In2Ni3SnSb3 (Cm)

In2Ni3SnSb3 was built from In2Au3SnSb3 (Cm; itself made from AuIn2 by substitution) by replacing Au by Ni.

We optimised the atoms and lattice with plane-wave PBEsol in GPAW, keeping the symmetry.

Computing times, on virtual CPUs of a shared Intel Xeon server
Method | k-points | One run
PBEsol (GPAW) | 6×6×5 | 4 min on 8 CPUs
PBEsol+DMFT (w2dynamics) | 8×6×8 | not given
One run is the wall time to compute the 9-atom cell from scratch, at fixed geometry with those k-points, plus any analysis of its bands, orbitals and charges, which differs between methods. DMFT's k-points and times are for primitive cells, which can have fewer atoms, and one run covers its bands and all the iterations of its loop.

In a related crystal, the density of states at E_F still moved on a denser k-mesh. The properties listed below are for a state with no moment on Ni. The density of states is a broadened average over interpolated bands, and can be 20% or more from the value at the Fermi level itself.

The crystal is monoclinic (Cm). Its primitive cell in fractional coordinates:
a, b, c = 7.693, 7.693, 6.193 Å; α, β, γ = 114.68°, 114.68°, 32.87°
In 0.8259 0.8259 0.0802
In 0.1728 0.1728 0.9161
Sn 0.8349 0.8349 0.5946
Sb 0.4895 0.4895 0.2413
Sb 0.1694 0.1694 0.4099
Sb 0.5079 0.5079 0.7581
Ni 0.002 0.002 0.0055
Ni 0.3362 0.3362 0.3519
Ni 0.6614 0.6614 0.6423

Property | PBEsol
Formation energy (eV/atom) | −0.177
Volume per atom (Å³) | 19.90
Density of states at E_F (states/eV per atom) | 0.48

It has no band gap in PBEsol. The machine-learned potential PET-OMat-S has no result, as it relaxes the parent to another structure. Dynamical mean-field theory (PBEsol+DMFT in w2dynamics; U = 8.5 eV and J = 0.93 eV on Ni d; a static U of 2 eV on Sb p) describes the paramagnet at 600 K. Such results depend on U and J, and some true Mott insulators stay metals. The paramagnet is a Fermi liquid. It has a mass enhancement of 1.1 and no large unscreened d moment.